Relaxed structures: YInCl2

A second layer was laid on a sheet of YInCl2, in different stackings. The atoms and the in-plane lattice relaxed, and the threefold axis kept the layers from sliding.

A sheet of YInCl2, relaxed in PBE+D3(BJ) (GPAW):
4
Lattice="3.6052 0 0 -1.8026 3.1222 0 0 0 19.0114" pbc="T T F"
Cl 0 2.081 6.49
In 1.803 1.041 8.294
Y 0 0 10.777
Cl 0 2.081 12.551

A sheet of YInCl2, two layers, parallel, Cl over Cl, relaxed in PBE+D3(BJ) (GPAW):
8
Lattice="3.6079 0 0 -1.804 3.1246 0 0 0 28.8394" pbc="T T F"
Cl 0 0 6.625
In 0 2.083 8.429
Y 1.804 1.042 10.905
Cl 0 0 12.654
Cl 0 0 16.153
In 0 2.083 17.975
Y 1.804 1.042 20.45
Cl 0 0 22.221

A sheet of YInCl2, two layers, turned 180°, Cl over Cl, relaxed in PBE+D3(BJ) (GPAW):
8
Lattice="3.608 0 0 -1.804 3.1246 0 0 0 28.8394" pbc="T T F"
Cl 0 0 6.622
In 0 2.083 8.425
Y 1.804 1.042 10.901
Cl 0 0 12.65
Cl 0 0 16.157
In 1.804 1.042 17.978
Y 0 2.083 20.453
Cl 0 0 22.225

A sheet of YInCl2, two layers, turned 180°, Cl over In, relaxed in PBE+D3(BJ) (GPAW):
8
Lattice="3.6131 0 0 -1.8066 3.129 0 0 0 28.1394" pbc="T T F"
Cl 0 0 6.541
In 0 2.086 8.343
Y 1.807 1.043 10.814
Cl 0 0 12.551
Cl 0 2.086 15.547
In 0 0 17.37
Y 1.807 1.043 19.839
Cl 0 2.086 21.607

A sheet of YInCl2, two layers, turned 180°, Cl over Y, relaxed in PBE+D3(BJ) (GPAW):
8
Lattice="3.6134 0 0 -1.8067 3.1293 0 0 0 28.1394" pbc="T T F"
Cl 0 0 6.555
In 0 2.086 8.356
Y 1.807 1.043 10.827
Cl 0 0 12.562
Cl 1.807 1.043 15.533
In 0 2.086 17.357
Y 0 0 19.826
Cl 1.807 1.043 21.595
